Relaxed structures: C6H4BrNO

In C6H4BrNO, every H atom was replaced by F or Cl. Each began in the structure of C6H4BrNO, and the atoms and the lattice relaxed within its symmetry.

C6H4BrNO (P21), relaxed in r2SCAN+D3(BJ)-ATM (our DFT code):
{"group": "P2_1", "cell": {"a": 7.473, "b": 3.856, "c": 11.324, "beta": 106.29}, "sites": [["Br", "2a", 0.1192, 0.114, 0.9082], ["C", "2a", 0.1679, 0.4309, 0.693], ["C", "2a", 0.2608, 0.283, 0.8053], ["C", "2a", 0.2726, 0.556, 0.6188], ["C", "2a", 0.4418, 0.8815, 0.2286], ["C", "2a", 0.4547, 0.2558, 0.8456], ["C", "2a", 0.4667, 0.5313, 0.6581], ["H", "2a", 0.0178, 0.4524, 0.6658], ["H", "2a", 0.2068, 0.6766, 0.5312], ["H", "2a", 0.2911, 0.8658, 0.2006], ["H", "2a", 0.4774, 0.6373, 0.0666], ["N", "2a", 0.4372, 0.1748, 0.4219], ["O", "2a", 0.2674, 0.1773, 0.3847]]}

C6H4BrNO (P21), relaxed in LDA (SIESTA) (doubtful: it relaxed to a cell whose proportions differ from the given one's by over 8%):
{"group": "P2_1", "cell": {"a": 7.279, "b": 3.429, "c": 11.069, "beta": 107.01}, "sites": [["Br", "2a", 0.1196, 0.1104, 0.9201], ["C", "2a", 0.1578, 0.4494, 0.6951], ["C", "2a", 0.2587, 0.573, 0.6119], ["C", "2a", 0.2599, 0.2872, 0.8117], ["C", "2a", 0.4368, 0.8762, 0.2323], ["C", "2a", 0.461, 0.5354, 0.6494], ["C", "2a", 0.4618, 0.2505, 0.8497], ["H", "2a", 0.0016, 0.9831, 0.3296], ["H", "2a", 0.1841, 0.7143, 0.5201], ["H", "2a", 0.2769, 0.8481, 0.2071], ["H", "2a", 0.4599, 0.6178, 0.0571], ["N", "2a", 0.4426, 0.1375, 0.4392], ["O", "2a", 0.265, 0.1538, 0.4061]]}

C6F4BrNO (P21), relaxed in rVV10 (our DFT code):
{"group": "P2_1", "cell": {"a": 7.885, "b": 4.423, "c": 10.469, "beta": 100.16}, "sites": [["Br", "2a", 0.1328, 0.0384, 0.9211], ["C", "2a", 0.1854, 0.4357, 0.7155], ["C", "2a", 0.2648, 0.2398, 0.8127], ["C", "2a", 0.2841, 0.5971, 0.6407], ["C", "2a", 0.4439, 0.2007, 0.8303], ["C", "2a", 0.4569, 0.863, 0.2429], ["C", "2a", 0.465, 0.5689, 0.6613], ["F", "2a", 0.0142, 0.4758, 0.6951], ["F", "2a", 0.2039, 0.7958, 0.5532], ["F", "2a", 0.2863, 0.812, 0.223], ["F", "2a", 0.4771, 0.5003, 0.0809], ["N", "2a", 0.4488, 0.2507, 0.4206], ["O", "2a", 0.2905, 0.2586, 0.3956]]}

C6Cl4BrNO (P21), relaxed in rVV10 (our DFT code):
{"group": "P2_1", "cell": {"a": 8.177, "b": 3.769, "c": 14.598, "beta": 93.57}, "sites": [["Br", "2a", 0.0293, 0.4479, 0.8898], ["C", "2a", 0.105, 0.6909, 0.2841], ["C", "2a", 0.137, 0.7532, 0.1917], ["C", "2a", 0.2262, 0.5309, 0.3424], ["C", "2a", 0.2908, 0.6697, 0.1586], ["C", "2a", 0.3804, 0.4434, 0.3099], ["C", "2a", 0.414, 0.5206, 0.2182], ["Cl", "2a", 0.0798, 0.3121, 0.6749], ["Cl", "2a", 0.192, 0.4538, 0.4558], ["Cl", "2a", 0.3305, 0.7563, 0.0454], ["Cl", "2a", 0.3982, 0.9202, 0.8239], ["N", "2a", 0.4838, 0.2311, 0.3728], ["O", "2a", 0.3688, 0.733, 0.6387]]}

C6Cl4BrNO (P21), relaxed in r2SCAN+D3(BJ)-ATM (our DFT code):
{"group": "P2_1", "cell": {"a": 8.201, "b": 3.821, "c": 14.773, "beta": 93.44}, "sites": [["Br", "2a", 0.0213, 0.4454, 0.8877], ["C", "2a", 0.1078, 0.6969, 0.2831], ["C", "2a", 0.1405, 0.7533, 0.1921], ["C", "2a", 0.227, 0.5385, 0.3408], ["C", "2a", 0.2922, 0.6635, 0.1597], ["C", "2a", 0.379, 0.4454, 0.3089], ["C", "2a", 0.413, 0.5147, 0.2186], ["Cl", "2a", 0.0742, 0.3214, 0.6771], ["Cl", "2a", 0.192, 0.4693, 0.452], ["Cl", "2a", 0.3317, 0.7393, 0.0488], ["Cl", "2a", 0.4031, 0.9046, 0.8227], ["N", "2a", 0.4802, 0.2386, 0.3716], ["O", "2a", 0.3753, 0.7324, 0.64]]}

C6Cl4BrNO (P21), relaxed in LDA (SIESTA):
{"group": "P2_1", "cell": {"a": 7.984, "b": 3.48, "c": 14.004, "beta": 93.93}, "sites": [["Br", "2a", 0.0387, 0.4745, 0.8939], ["C", "2a", 0.0943, 0.6873, 0.2855], ["C", "2a", 0.1294, 0.7684, 0.1898], ["C", "2a", 0.2183, 0.5079, 0.3467], ["C", "2a", 0.2892, 0.6883, 0.1563], ["C", "2a", 0.3796, 0.4318, 0.3142], ["C", "2a", 0.4161, 0.5259, 0.219], ["Cl", "2a", 0.0947, 0.3078, 0.6741], ["Cl", "2a", 0.1779, 0.3974, 0.461], ["Cl", "2a", 0.332, 0.7951, 0.0408], ["Cl", "2a", 0.3926, 0.9253, 0.8232], ["N", "2a", 0.488, 0.2157, 0.3794], ["O", "2a", 0.3614, 0.7379, 0.6337]]}
